Mg2Cd2SeTe3 (Fmm2)

The starting structure is that of CdTe (F-43m), with 1/4 of the Te replaced by Se and 1/2 of the Cd replaced by Mg in one ordered arrangement.

We optimised the atoms and lattice with plane-wave PBEsol in VASP, keeping the symmetry. We then ran the hybrid HSE06@PBE (GPAW) and GLLB-SC (GPAW) on the result. For comparison we relaxed it with the machine-learned potential PET-OMAD-S+D3(BJ).

Computing times, on virtual CPUs of a shared server
Method | k-points | One run
PBEsol (VASP) | 5×5×5 | not given
GLLB-SC (GPAW) | 5×5×5 | 4.2 min on 2 CPUs
HSE06@PBE (GPAW) | 3×3×3 | 3.6 min on 2 CPUs
PET-OMAD-S+D3(BJ) | n/a | under 1 s on 1 CPU
One run is the wall time to compute the 8-atom cell from scratch, at fixed geometry with those k-points, plus any analysis of its bands, orbitals and charges, which differs between methods.

Spin-orbit coupling is left out of the properties listed below, though the crystal holds Te.

The crystal is orthorhombic (Fmm2). Its primitive cell in fractional coordinates:
a, b, c = 7.757, 7.749, 6.369 Å; α, β, γ = 65.81°, 65.68°, 48.51°
Mg 0.2593 0.7292 0.2708
Mg 0.7292 0.2593 0.7407
Se 0.3775 0.3775 0.6225
Cd 0.0133 0.4952 0.9867
Cd 0.4952 0.0133 0.5048
Te 0.1229 0.1229 0.3771
Te 0.6229 0.6229 0.8771
Te 0.8797 0.8797 0.1203

Mg has 1 Se at 2.58 and 3 Te at 2.78 to 2.79 Å; Cd has 1 Se at 2.67 and 3 Te at 2.80 to 2.82 Å.

Property | Method and value
Band gap (eV) | PBEsol gives 1.34, HSE06@PBE gives 2.17, GLLB-SC gives 2.65
Formation energy (eV/atom) | PBEsol gives −0.663, PET-OMAD-S+D3(BJ) gives −0.582
Volume per atom (Å³) | PBEsol gives 32.00, PET-OMAD-S+D3(BJ) gives 30.80
Mean static permittivity | PBEsol gives 9.5
Bulk modulus (GPa) | PET-OMAD-S+D3(BJ) gives 43
Harmonic-mean electron mass (m_e) | GLLB-SC gives 0.165
Harmonic-mean hole mass (m_e) | GLLB-SC gives 0.38
Mean electronic permittivity | PBEsol gives 6.79

In PBEsol the gap is direct; the valence edge is mainly Te p.

At 0 K, PBEsol finds no imaginary vibration at the zone centre.